Computed properties of In2MnPbTe4 (I-42m)

In2MnPbTe4 was built from In2MnSnTe4 (I-42m; itself made from Tl2MnSnTe4 by substitution) by replacing Sn by Pb.

We optimised the atoms and lattice with plane-wave PBEsol in VASP, keeping the symmetry. We then ran LAK (VASP) on the result. For comparison we relaxed it with the machine-learned potential PET-OMat-S.

Computing times, on virtual CPUs of a shared server
Method | k-points | One run
PBEsol (VASP) | 5×4×4 | 5.7 min on 16 CPUs
LAK (VASP) | 5×4×4 | 15 min on 12 CPUs
HSE03 (VASP) | 3×2×2 | 23 min on 16 CPUs
PET-OMat-S | n/a | under 1 s on 1 CPU
One run is the wall time to compute the 16-atom cell from scratch, at fixed geometry with those k-points, plus any analysis of its bands, orbitals and charges, which differs between methods.

The cell's proportions changed by 32% as it relaxed. A machine-learned potential finds that this structure, once disturbed, distorts and gains at least 92 meV per atom. The formation energy's elemental references include antiferromagnetic fcc Mn. The density of states is a broadened average over interpolated bands, and can be 20% or more from the value at the Fermi level itself. Bulk In2MnPbTe4 was computed with one antiparallel order, which can lower its symmetry. At its relaxed geometry under PBEsol, the parallel order ends about 40 meV per magnetic atom higher, and no other order was tried.

{"space_group": "I-42m (No. 121)", "abc_angstrom": [7.477, 7.477, 8.137], "angles": [90, 90, 90], "sites": [["Mn", "2b", 0, 0, 0.5], ["In", "4c", 0, 0.5, 0], ["Pb", "2a", 0, 0, 0], ["Te", "8i", 0.2174, 0.2174, 0.3231]]}

At 0 K, PET-OMat-S finds it unstable, with imaginary vibration at the zone centre (down to 85i cm⁻¹).

Method | Formation energy (eV/atom) | Volume per atom (Å³) | Density of states within 0.4 eV of E_F (states/eV per atom)
PBEsol | −0.104 | 28.43 | 0.46
PET-OMat-S | −0.168 | 31.42 | n/a
LAK | n/a | n/a | 0.39

It has no band gap in PBEsol, and the states at the Fermi level are mainly Te p and In s.